Relaxed structures: Li

In pure Li, every Li atom was replaced by Na or Rb. Each began in the structure of Li, and the atoms and the lattice relaxed within its symmetry.

Li (Im-3m), relaxed in AM05 (VASP):
{"group": "Im-3m", "cell": {"a": 3.447}, "sites": [["Li", "2a", 0, 0, 0]]}

Rb (Im-3m), relaxed in WC (SIESTA):
{"group": "Im-3m", "cell": {"a": 5.249}, "sites": [["Rb", "2a", 0, 0, 0]]}
